Relaxed structures: Ga4SiO8

Films of Ga4SiO8 with (001) faces were cut to different thicknesses. Each has the bulk's composition, and bare surfaces. Indices refer to the conventional cell of the ordered crystal (C2/m). The in-plane lattice was held at the bulk's, and all atoms relaxed.

Ga4SiO8 (C2/m), relaxed in HSE06:
{"group": "C2/m", "cell": {"a": 12.321, "b": 2.94, "c": 9.309, "beta": 126.26}, "sites": [["Ga", "4i", 0.0384, 0.5, 0.7221], ["Ga", "4i", 0.2434, 0, 0.6439], ["O", "4i", 0.0538, 0.5, 0.9308], ["O", "4i", 0.115, 0, 0.7029], ["O", "4i", 0.1459, 0.5, 0.4636], ["O", "4i", 0.1526, 0, 0.206], ["Si", "2a", 0, 0, 0]]}

The (001) surface of Ga4SiO8 (C2/m), 7.5 Å film, relaxed in HSE06:
13
Lattice="2.9404 0 0 -1.4702 6.1613 0 0 0 19.9873" pbc="T T F"
O 1.47 5.534 6.566
O 0 2.738 7.269
Ga 1.47 3.933 7.408
Ga 0 0.808 7.668
O 1.47 0.638 8.794
O 1.47 4.675 9.177
Si 0 5.487 9.994
O 0 0.138 10.81
O 0 4.175 11.194
Ga 1.47 4.004 12.319
Ga 0 0.88 12.58
O 1.47 2.075 12.718
O 1.47 5.44 13.422

The (001) surface of Ga4SiO8 (C2/m), 7.5 Å film, relaxed in PBEsol:
13
Lattice="2.9499 0 0 -1.475 6.1573 0 0 0 19.9873" pbc="T T F"
O 1.475 5.532 6.535
O 0 2.734 7.25
Ga 1.475 3.931 7.398
Ga 0 0.805 7.661
O 1.475 0.659 8.8
O 1.475 4.669 9.174
Si 0 5.483 9.994
O 0 0.14 10.813
O 0 4.151 11.187
Ga 1.475 4.004 12.326
Ga 0 0.879 12.589
O 1.475 2.076 12.738
O 1.475 5.435 13.453

The (001) surface of Ga4SiO8 (C2/m), 7.5 Å film, relaxed in r2SCAN:
13
Lattice="2.9423 0 0 -1.4712 6.1461 0 0 0 19.9873" pbc="T T F"
O 1.471 5.527 6.554
O 0 2.734 7.262
Ga 1.471 3.928 7.404
Ga 0 0.815 7.663
O 1.471 0.645 8.794
O 1.471 4.659 9.175
Si 0 5.474 9.994
O 0 0.142 10.812
O 0 4.156 11.193
Ga 1.471 3.986 12.324
Ga 0 0.873 12.583
O 1.471 2.067 12.726
O 1.471 5.42 13.433

The (001) surface of Ga4SiO8 (C2/m), 15.1 Å film, relaxed in HSE06:
26
Lattice="2.9404 0 0 -1.4702 6.1613 0 0 0 27.5204" pbc="T T F"
O 1.47 5.526 6.565
O 0 2.775 7.296
Ga 1.47 3.965 7.47
Ga 0 0.839 7.61
O 1.47 0.648 8.709
O 1.47 4.695 9.266
Si 0 5.603 10.009
O 0 0.372 10.666
O 0 4.659 11.453
Ga 0 1.363 12.189
O 1.47 2.4 12.313
Ga 1.47 4.325 12.63
O 0 0.04 13.505
O 0 4.099 14.015
Ga 0 5.975 14.89
O 1.47 1.738 15.207
Ga 0 2.775 15.332
O 1.47 5.641 16.068
O 0 3.767 16.855
Si 1.47 4.697 17.511
O 0 5.605 18.254
O 1.47 3.491 18.812
Ga 0 3.299 19.911
Ga 1.47 0.174 20.05
O 0 1.363 20.224
O 0 4.773 20.956

The (001) surface of Ga4SiO8 (C2/m), 15.1 Å film, relaxed in PBEsol:
26
Lattice="2.9499 0 0 -1.475 6.1573 0 0 0 27.5204" pbc="T T F"
O 1.475 5.538 6.521
O 0 2.788 7.263
Ga 1.475 3.979 7.45
Ga 0 0.853 7.588
O 1.475 0.681 8.699
O 1.475 4.7 9.254
Si 0 5.613 9.996
O 0 0.389 10.654
O 0 4.656 11.443
Ga 0 1.368 12.193
O 1.475 2.408 12.311
Ga 1.475 4.332 12.624
O 0 0.037 13.508
O 0 4.098 14.013
Ga 0 5.961 14.896
O 1.475 1.728 15.209
Ga 0 2.768 15.327
O 1.475 5.637 16.077
O 0 3.747 16.866
Si 1.475 4.68 17.525
O 0 5.593 18.267
O 1.475 3.455 18.821
Ga 0 3.283 19.933
Ga 1.475 0.157 20.071
O 0 1.348 20.258
O 0 4.755 21

The (001) surface of Ga4SiO8 (C2/m), 15.1 Å film, relaxed in r2SCAN:
26
Lattice="2.9423 0 0 -1.4712 6.1461 0 0 0 27.5204" pbc="T T F"
O 1.471 5.519 6.548
O 0 2.775 7.284
Ga 1.471 3.963 7.465
Ga 0 0.848 7.597
O 1.471 0.656 8.7
O 1.471 4.681 9.263
Si 0 5.596 10.004
O 0 0.384 10.66
O 0 4.652 11.451
Ga 0 1.365 12.19
O 1.471 2.402 12.313
Ga 1.471 4.319 12.63
O 0 0.041 13.504
O 0 4.087 14.016
Ga 0 5.956 14.891
O 1.471 1.727 15.207
Ga 0 2.763 15.331
O 1.471 5.623 16.069
O 0 3.744 16.861
Si 1.471 4.678 17.516
O 0 5.594 18.257
O 1.471 3.472 18.82
Ga 0 3.28 19.924
Ga 1.471 0.165 20.055
O 0 1.353 20.236
O 0 4.755 20.972

The (001) surface of Ga4SiO8 (C2/m), 22.6 Å film, relaxed in HSE06:
39
Lattice="2.9404 0 0 -1.4702 6.1613 0 0 0 35.0536" pbc="T T F"
O 1.47 5.518 6.575
O 0 2.769 7.309
Ga 1.47 3.959 7.485
Ga 0 0.833 7.617
O 1.47 0.64 8.714
O 1.47 4.689 9.283
Si 0 5.603 10.021
O 0 0.377 10.668
O 0 4.673 11.474
Ga 0 1.386 12.178
O 1.47 2.415 12.31
Ga 1.47 4.329 12.653
O 0 0.074 13.503
O 0 4.106 14.032
Ga 0 6.022 14.865
O 1.47 1.782 15.271
Ga 0 2.837 15.41
O 1.47 5.588 15.995
O 0 3.779 16.988
Si 1.47 4.813 17.527
O 0 5.846 18.066
O 1.47 4.038 19.058
Ga 1.47 0.628 19.643
O 0 1.682 19.783
Ga 0 3.604 20.189
O 0 5.519 21.022
O 1.47 3.39 21.55
Ga 1.47 5.297 22.4
O 0 1.049 22.744
Ga 1.47 2.079 22.876
O 0 4.952 23.579
O 1.47 3.087 24.386
Si 0 4.023 25.032
O 1.47 4.937 25.771
O 0 2.824 26.34
Ga 1.47 2.632 27.436
Ga 1.47 5.667 27.569
O 1.47 0.695 27.745
O 1.47 4.108 28.479

The (001) surface of Ga4SiO8 (C2/m), 22.6 Å film, relaxed in PBEsol:
39
Lattice="2.9499 0 0 -1.475 6.1573 0 0 0 35.0536" pbc="T T F"
O 1.475 5.515 6.517
O 0 2.768 7.263
Ga 1.475 3.96 7.453
Ga 0 0.832 7.58
O 1.475 0.66 8.689
O 1.475 4.682 9.258
Si 0 5.603 9.995
O 0 0.386 10.64
O 0 4.665 11.454
Ga 0 1.388 12.162
O 1.475 2.419 12.293
Ga 1.475 4.332 12.637
O 0 0.072 13.49
O 0 4.106 14.018
Ga 0 6.014 14.853
O 1.475 1.776 15.266
Ga 0 2.835 15.402
O 1.475 5.581 15.984
O 0 3.766 16.996
Si 1.475 4.81 17.527
O 0 5.853 18.058
O 1.475 4.038 19.069
Ga 1.475 0.627 19.651
O 0 1.686 19.787
Ga 0 3.606 20.201
O 0 5.513 21.036
O 1.475 3.39 21.564
Ga 1.475 5.287 22.416
O 0 1.043 22.761
Ga 1.475 2.074 22.891
O 0 4.954 23.599
O 1.475 3.076 24.414
Si 0 4.016 25.059
O 1.475 4.937 25.795
O 0 2.802 26.365
Ga 1.475 2.63 27.474
Ga 1.475 5.66 27.601
O 1.475 0.694 27.79
O 1.475 4.104 28.536

The (001) surface of Ga4SiO8 (C2/m), 22.6 Å film, relaxed in r2SCAN:
39
Lattice="2.9423 0 0 -1.4712 6.1461 0 0 0 35.0536" pbc="T T F"
O 1.471 5.505 6.554
O 0 2.764 7.294
Ga 1.471 3.952 7.477
Ga 0 0.836 7.599
O 1.471 0.643 8.701
O 1.471 4.671 9.277
Si 0 5.592 10.012
O 0 0.387 10.657
O 0 4.664 11.47
Ga 0 1.386 12.172
O 1.471 2.415 12.305
Ga 1.471 4.321 12.65
O 0 0.075 13.497
O 0 4.094 14.029
Ga 0 6.003 14.859
O 1.471 1.771 15.269
Ga 0 2.826 15.41
O 1.471 5.567 15.989
O 0 3.759 16.994
Si 1.471 4.801 17.527
O 0 5.843 18.059
O 1.471 4.034 19.064
Ga 1.471 0.63 19.644
O 0 1.685 19.784
Ga 0 3.598 20.194
O 0 5.508 21.024
O 1.471 3.381 21.556
Ga 1.471 5.281 22.404
O 0 1.041 22.748
Ga 1.471 2.07 22.881
O 0 4.938 23.584
O 1.471 3.069 24.397
Si 0 4.01 25.041
O 1.471 4.931 25.777
O 0 2.812 26.353
Ga 1.471 2.619 27.454
Ga 1.471 5.65 27.577
O 1.471 0.692 27.76
O 1.471 4.097 28.499
